Relaxed structures: Cu2TlSe2

In Cu2TlSe2, every Se atom was replaced by S or Te. Each began in the structure of Cu2TlSe2, and the atoms and the lattice relaxed within its symmetry.

Cu2TlSe2 (I4/mmm), relaxed in PBE (GPAW):
{"group": "I4/mmm", "cell": {"a": 3.892, "c": 14.448}, "sites": [["Cu", "4d", 0, 0.5, 0.25], ["Se", "4e", 0, 0, 0.3566], ["Tl", "2a", 0, 0, 0]]}

Cu2TlSe2 (I4/mmm), relaxed in revPBE (SIESTA):
{"group": "I4/mmm", "cell": {"a": 3.99, "c": 14.657}, "sites": [["Cu", "4d", 0, 0.5, 0.25], ["Se", "4e", 0, 0, 0.3567], ["Tl", "2a", 0, 0, 0]]}

Cu2TlS2 (I4/mmm), relaxed in PBEsol (VASP):
{"group": "I4/mmm", "cell": {"a": 3.7, "c": 13.36}, "sites": [["Cu", "4d", 0, 0.5, 0.25], ["S", "4e", 0, 0, 0.3548], ["Tl", "2a", 0, 0, 0]]}

Cu2TlS2 (I4/mmm), relaxed in revPBE (SIESTA):
{"group": "I4/mmm", "cell": {"a": 3.899, "c": 13.809}, "sites": [["Cu", "4d", 0, 0.5, 0.25], ["S", "4e", 0, 0, 0.3511], ["Tl", "2a", 0, 0, 0]]}

Cu2TlTe2 (I4/mmm), relaxed in PBEsol (VASP):
{"group": "I4/mmm", "cell": {"a": 3.916, "c": 15.329}, "sites": [["Cu", "4d", 0, 0.5, 0.25], ["Te", "4e", 0, 0, 0.3616], ["Tl", "2a", 0, 0, 0]]}

Cu2TlTe2 (I4/mmm), relaxed in revPBE (SIESTA):
{"group": "I4/mmm", "cell": {"a": 4.12, "c": 15.864}, "sites": [["Cu", "4d", 0, 0.5, 0.25], ["Te", "4e", 0, 0, 0.3596], ["Tl", "2a", 0, 0, 0]]}

Cu2TlTe2 (I4/mmm), held on the lattice of Cu2TlSe2, relaxed in PBEsol (VASP):
{"group": "I4/mmm", "cell": {"a": 3.783, "c": 14.104}, "sites": [["Cu", "4d", 0, 0.5, 0.25], ["Te", "4e", 0, 0, 0.371], ["Tl", "2a", 0, 0, 0]]}

Cu2TlTe2 (I4/mmm), held on the lattice of Cu2TlSe2, relaxed in revPBE (SIESTA):
{"group": "I4/mmm", "cell": {"a": 3.991, "c": 14.653}, "sites": [["Cu", "4d", 0, 0.5, 0.25], ["Te", "4e", 0, 0, 0.3686], ["Tl", "2a", 0, 0, 0]]}
